Relaxed structures: Li2FeAlO4

In Li2FeAlO4, every Fe atom was replaced by Mn or Ga. Each began in the structure of Li2FeAlO4, and the atoms and the lattice relaxed within its symmetry.

Li2FeAlO4 (Pmn21), spin-polarized, relaxed in rSCAN (VASP):
{"group": "Pmn2_1", "cell": {"a": 6.178, "b": 5.459, "c": 4.933}, "sites": [["Al", "2a", 0, 0.8307, 0.5012], ["Fe", "2a", 0, 0.1668, 0.0043], ["Li", "4b", 0.2495, 0.3339, 0.5072], ["O", "2a", 0, 0.1357, 0.6242], ["O", "2a", 0, 0.846, 0.143], ["O", "4b", 0.2386, 0.6792, 0.6064]]}

Li2MnAlO4 (Pmn21), spin-polarized, relaxed in rSCAN (VASP):
{"group": "Pmn2_1", "cell": {"a": 6.431, "b": 5.281, "c": 4.866}, "sites": [["Al", "2a", 0, 0.8492, 0.5023], ["Li", "4b", 0.2469, 0.6687, 0.0106], ["Mn", "2a", 0, 0.193, 0.0153], ["O", "2a", 0, 0.1677, 0.6192], ["O", "2a", 0, 0.849, 0.1411], ["O", "4b", 0.2324, 0.6958, 0.6004]]}

Li2GaAlO4 (Pmn21), relaxed in rSCAN (VASP):
{"group": "Pmn2_1", "cell": {"a": 6.085, "b": 5.463, "c": 4.936}, "sites": [["Al", "2a", 0, 0.833, 0.501], ["Ga", "2a", 0, 0.1636, 0.0026], ["Li", "4b", 0.2498, 0.3349, 0.5067], ["O", "2a", 0, 0.1364, 0.6267], ["O", "2a", 0, 0.8491, 0.144], ["O", "4b", 0.2421, 0.6799, 0.6062]]}
